Relaxed structures: MoSeTe

The amount of As in MoSeTe was varied, by putting it in place of one Te atom (site 4 of 4) in cells of 24 and 12 atoms. In each cell the atoms and the lattice relaxed.

MoSeTe (Cm), relaxed in rev-vdW-DF2 (VASP):
{"group": "Cm", "cell": {"a": 27.912, "b": 3.417, "c": 5.909, "beta": 102.01}, "sites": [["Mo", "2a", 0.121, 0.5, 0.2935], ["Mo", "2a", 0.1215, 0, 0.7818], ["Mo", "2a", 0.3787, 0, 0.7076], ["Mo", "2a", 0.3787, 0.5, 0.2171], ["Se", "2a", 0.0612, 0, 0.3952], ["Se", "2a", 0.3183, 0.5, 0.4866], ["Se", "2a", 0.4378, 0, 0.1037], ["Se", "2a", 0.4393, 0.5, 0.6055], ["Te", "2a", 0.0537, 0.5, 0.8881], ["Te", "2a", 0.1886, 0.5, 0.0224], ["Te", "2a", 0.1908, 0, 0.5203], ["Te", "2a", 0.3105, 0, 0.9782]]}

As substituting for Te (site 4 of 4) in MoSeTe (Cm), 12.5% As, relaxed in rev-vdW-DF2 (VASP):
24
Lattice="-1.2104 -3.4108 5.7694 1.2109 -3.4108 -5.7694 13.7079 -1.7065 -0.1041" pbc="T T T"
Mo 11.412 -5.147 -4.594
Se 2.316 -3.426 -3.532
Te 9.154 -5.119 -3.059
Se 5.549 -3.407 -2.844
Se 12.6 -5.11 -2.354
Mo 10.829 -6.822 -1.752
Mo 10.823 -3.412 -1.718
Mo 3.527 -3.407 -1.29
Se 1.755 -5.116 -0.629
Se 1.74 -1.706 -0.616
Te 8.612 -6.822 -0.188
Te 8.568 -3.412 -0.197
Te 5.147 -5.118 0.084
Te 5.157 -1.704 0.082
As 11.992 -3.411 0.53
Te 12.192 -6.822 0.581
Mo 10.201 -5.087 1.176
Mo 2.91 -5.116 1.653
Mo 2.927 -1.706 1.652
Se 1.105 -3.396 2.236
Te 7.944 -5.115 2.71
Se 4.339 -3.415 2.926
Se 11.389 -5.124 3.416
Mo 2.315 -3.415 4.478

As substituting for Te (site 4 of 4) in MoSeTe (Cm), 25% As, relaxed in rev-vdW-DF2 (VASP):
12
Lattice="0 3.4054 0 -1.189 0 5.7506 13.5704 1.7027 -0.079" pbc="T T T"
Te 5.092 1.703 0.097
As 11.92 3.405 0.533
Mo 10.172 1.703 1.162
Mo 2.868 1.703 1.67
Se 1.05 3.405 2.245
Te 7.9 1.703 2.707
Se 4.292 3.405 2.937
Se 11.336 1.703 3.421
Mo 9.571 3.405 4.04
Mo 2.266 3.405 4.486
Se 0.489 1.703 5.162
Te 7.331 3.405 5.569
